Orthorhombic RhCo7 from first principles

The starting structure is that of Co (Fm-3m), with 1/8 of the Co replaced by Rh in one ordered arrangement.

GPAW relaxed the cell in PBEsol, with GPAW's PBE PAW data sets, plane waves to 650 eV, Gaussian smearing of 0.1 eV. That geometry also served for r2SCAN (VASP). A copy was also relaxed with the machine-learned potential PET-OMat-S.

Computing times, on virtual CPUs of a shared AMD EPYC server
Method | k-points | One run
PBEsol (GPAW) | 10×10×10 | 9 min on 8 CPUs
r2SCAN (VASP) | 10×10×10 | not given
PET-OMat-S | n/a | under 1 s on 1 CPU
One run is the wall time to compute the 8-atom cell from scratch, at fixed geometry with those k-points, plus any analysis of its bands, orbitals and charges, which differs between methods.

The density of states is a broadened average over interpolated bands, and can be 20% or more from the value at the Fermi level itself. The spins were started parallel, and another order may lie lower.

The crystal is orthorhombic (Fmmm). Its primitive cell in fractional coordinates:
a, b, c = 6.116, 5.587, 4.323 Å; α, β, γ = 75.02°, 61.93°, 43.05°
Co 0.746 0.746 0.254
Co 0.1292 0.1292 0.3708
Co 0.5 0.5 0.5
Co 0.8708 0.8708 0.6292
Co 0.254 0.254 0.746
Co 0.6292 0.6292 0.8708
Co 0.3708 0.3708 0.1292
Rh 0 0 0

Property | Method and value
Formation energy (eV/atom) | PBEsol gives 0.047, PET-OMat-S gives 0.035
Spin moment per atom (μB) | PBEsol gives 1.55, r2SCAN gives 1.74
Volume per atom (Å³) | PBEsol gives 11.01, PET-OMat-S gives 11.38
Bulk modulus (GPa) | PET-OMat-S gives 163
Density of states at E_F (states/eV per atom) | PBEsol gives 1.21, r2SCAN gives 0.77

It has no band gap in PBEsol, and the states at the Fermi level are mainly Co d.

At 0 K, PET-OMat-S finds no imaginary vibration in a supercell of 64 atoms. In PBEsol it is unstable against its elements.